Tetragonal Mg5Ga4Al4 from first principles

The starting structure is a calculated one from the Alexandria database (agm005715239).

The geometry is from r2SCAN (our DFT code, 500 eV cutoff) under symmetry constraints. Values from PBEsol (our DFT code) and the machine-learned potential SevenNet-l3i5 follow a separate relaxation.

Computing times, on virtual CPUs of a shared AMD EPYC server
Method | k-points | One run
r2SCAN (our DFT code) | 7×7×7 | 97 s on 1 CPU
r2SCAN (VASP) | 7×7×7 | not given
PBEsol (our DFT code) | 7×7×7 | 56 s on 1 CPU
r2SCAN (our DFT code, second run) | 7×7×7 | 2.1 min on 4 CPUs
HSE06 (our DFT code) | 7×7×7 | 63 s on 12 CPUs
SevenNet-l3i5 | n/a | under 1 s on 1 CPU
One run is the wall time to compute the 13-atom cell from scratch, at fixed geometry with those k-points, plus any analysis of its bands, orbitals and charges, which differs between methods.

The density of states is a broadened average over interpolated bands, and can be 20% or more from the value at the Fermi level itself.

The crystal is tetragonal (I4/m). Its primitive cell in POSCAR format:
Mg5Ga4Al4
1.0
0 0 -4.1122
5.4359 5.4359 -2.0561
5.4359 -5.4359 -2.0561
Mg Al Ga
5 4 4
Direct
0 0 0
0.6278 0.6711 0.0733
0.3722 0.3289 0.9267
0.7011 0.9267 0.6711
0.2989 0.0733 0.3289
0.4202 0.6833 0.4762
0.5798 0.3167 0.5238
0.8965 0.5238 0.6833
0.1035 0.4762 0.3167
0.7526 0.3107 0.1841
0.2474 0.6893 0.8159
0.9367 0.8159 0.3107
0.0633 0.1841 0.6893

Property | r2SCAN | PBEsol | SevenNet-l3i5
Formation energy (eV/atom) | −0.089 | −0.092 | −0.081
Volume per atom (Å³) | 18.69 | 18.73 | 19.40
Bulk modulus (GPa) | n/a | 57 | 50
Density of states within 0.4 eV of E_F (states/eV per atom) | 0.34 | 0.37 | n/a
Shear modulus (GPa) | n/a | 24 | 11
Debye temperature from elasticity (K) | n/a | 331 | 231
Highest phonon at Γ (cm⁻¹) | n/a | 297 | 225

It has no band gap in r2SCAN. It has none in HSE06 either.

At 0 K, PBEsol finds no imaginary vibration at the zone centre.